Relaxed structures: FeNbF6

Hydrostatic pressure was applied to FeNbF6. The atoms and the lattice relaxed at each pressure.

FeNbF6 (Fm-3m), spin-polarized, relaxed in r2SCAN (our DFT code):
{"group": "Fm-3m", "cell": {"a": 7.994}, "sites": [["F", "24e", 0, 0, 0.2514], ["Fe", "4a", 0, 0, 0], ["Nb", "4b", 0, 0, 0.5]]}

FeNbF6 (Fm-3m), spin-polarized, relaxed in rVV10 (our DFT code):
{"group": "Fm-3m", "cell": {"a": 8.094}, "sites": [["F", "24e", 0, 0, 0.2539], ["Fe", "4a", 0, 0, 0], ["Nb", "4b", 0, 0, 0.5]]}

FeNbF6 (Fm-3m), at 1.5 GPa, spin-polarized, relaxed in r2SCAN (our DFT code):
{"group": "Fm-3m", "cell": {"a": 7.954}, "sites": [["F", "24e", 0, 0, 0.2508], ["Fe", "4a", 0, 0, 0], ["Nb", "4b", 0, 0, 0.5]]}

FeNbF6 (Fm-3m), at 1.5 GPa, spin-polarized, relaxed in PBEsol (GPAW):
{"group": "Fm-3m", "cell": {"a": 7.948}, "sites": [["F", "24e", 0, 0, 0.2541], ["Fe", "4a", 0, 0, 0], ["Nb", "4b", 0, 0, 0.5]]}

FeNbF6 (Fm-3m), at 1.5 GPa, spin-polarized, relaxed in rVV10 (our DFT code):
{"group": "Fm-3m", "cell": {"a": 8.046}, "sites": [["F", "24e", 0, 0, 0.2532], ["Fe", "4a", 0, 0, 0], ["Nb", "4b", 0, 0, 0.5]]}

FeNbF6 (Fm-3m), at 3 GPa, spin-polarized, relaxed in r2SCAN (our DFT code):
{"group": "Fm-3m", "cell": {"a": 7.917}, "sites": [["F", "24e", 0, 0, 0.2504], ["Fe", "4a", 0, 0, 0], ["Nb", "4b", 0, 0, 0.5]]}

FeNbF6 (Fm-3m), at 3 GPa, spin-polarized, relaxed in PBEsol (GPAW):
{"group": "Fm-3m", "cell": {"a": 7.908}, "sites": [["F", "24e", 0, 0, 0.2536], ["Fe", "4a", 0, 0, 0], ["Nb", "4b", 0, 0, 0.5]]}

FeNbF6 (Fm-3m), at 3 GPa, spin-polarized, relaxed in rVV10 (our DFT code):
{"group": "Fm-3m", "cell": {"a": 8.003}, "sites": [["F", "24e", 0, 0, 0.2525], ["Fe", "4a", 0, 0, 0], ["Nb", "4b", 0, 0, 0.5]]}

FeNbF6 (Fm-3m), at 4.5 GPa, spin-polarized, relaxed in r2SCAN (our DFT code):
{"group": "Fm-3m", "cell": {"a": 7.883}, "sites": [["F", "24e", 0, 0, 0.25], ["Fe", "4a", 0, 0, 0], ["Nb", "4b", 0, 0, 0.5]]}

FeNbF6 (Fm-3m), at 4.5 GPa, spin-polarized, relaxed in PBEsol (GPAW):
{"group": "Fm-3m", "cell": {"a": 7.872}, "sites": [["F", "24e", 0, 0, 0.2531], ["Fe", "4a", 0, 0, 0], ["Nb", "4b", 0, 0, 0.5]]}

FeNbF6 (Fm-3m), at 4.5 GPa, spin-polarized, relaxed in rVV10 (our DFT code):
{"group": "Fm-3m", "cell": {"a": 7.963}, "sites": [["F", "24e", 0, 0, 0.252], ["Fe", "4a", 0, 0, 0], ["Nb", "4b", 0, 0, 0.5]]}

FeNbF6 (Fm-3m), at 6 GPa, spin-polarized, relaxed in r2SCAN (our DFT code):
{"group": "Fm-3m", "cell": {"a": 7.851}, "sites": [["F", "24e", 0, 0, 0.2496], ["Fe", "4a", 0, 0, 0], ["Nb", "4b", 0, 0, 0.5]]}

FeNbF6 (Fm-3m), at 6 GPa, spin-polarized, relaxed in PBEsol (GPAW):
{"group": "Fm-3m", "cell": {"a": 7.839}, "sites": [["F", "24e", 0, 0, 0.2527], ["Fe", "4a", 0, 0, 0], ["Nb", "4b", 0, 0, 0.5]]}

FeNbF6 (Fm-3m), at 6 GPa, spin-polarized, relaxed in rVV10 (our DFT code):
{"group": "Fm-3m", "cell": {"a": 7.927}, "sites": [["F", "24e", 0, 0, 0.2515], ["Fe", "4a", 0, 0, 0], ["Nb", "4b", 0, 0, 0.5]]}
